Orthorhombic VTaMoNbO8 from first principles

VTaMoNbO8 was built from VTa2NbO8 (Cmm2; itself made from TaO2 by substitution) by replacing 50% of the Ta by Mo in an ordered pattern. The last PBE run on this cell left a force of 0.46 eV/Å and a stress of 2.8 GPa, so it isn't at rest in the electronic state that this run found.

VASP relaxed the cell in PBE, with PBE PAW potentials (O, V_sv, Nb_sv, Mo_sv, Ta_pv), a 520 eV cutoff, Gaussian smearing of 0.1 eV. That geometry also served for WC (GPAW). A copy was also relaxed with the machine-learned potential CHGNet 0.3.0.

Computing times, on virtual CPUs of a shared server
Method | k-points | One run
PBE (VASP) | 7×7×5 | not given
WC (GPAW) | 7×7×5 | 10 min on 8 CPUs
CHGNet 0.3.0 | n/a | under 1 s on 1 CPU
One run is the wall time to compute the 12-atom cell from scratch, at fixed geometry with those k-points, plus any analysis of its bands, orbitals and charges, which differs between methods.

PBE often misses the gap of magnetic compounds like this one. The density of states is a broadened average over interpolated bands, and can be 20% or more from the value at the Fermi level itself. The spins were started parallel, and another order may lie lower.

Orthorhombic, Cmm2 (No. 35), with a = 6.722 Å, b = 6.802 Å, c = 6.086 Å
O 4e (0, 0.304, 0.753), 4d (0.202, 0, 0.003), 4e (0, 0.302, 0.249), 4d (0.202, 0, 0.499)
V 2a (0, 0, 0.250)
Nb 2b (0, 1/2, 0.494)
Mo 2a (0, 0, 0.748)
Ta 2b (0, 1/2, 0.001)

Property | Method and value
Formation energy (eV/atom) | PBE gives −2.355
Spin moment per atom (μB) | PBE gives 0.18, WC gives 0.39
Volume per atom (Å³) | PBE gives 11.59, CHGNet 0.3.0 gives 12.09
Bulk modulus (GPa) | CHGNet 0.3.0 gives 145
Density of states within 0.4 eV of E_F (states/eV per atom) | PBE gives 0.70, WC gives 0.50

It has no band gap in PBE, and the states at the Fermi level are mainly Mo d and V d. In GPAW, PBE converged to another spin state. With 9×9×7 k-points in place of 7×7×5, PBE converged to another spin state.

At 0 K, CHGNet 0.3.0 finds no imaginary vibration in a supercell of 48 atoms.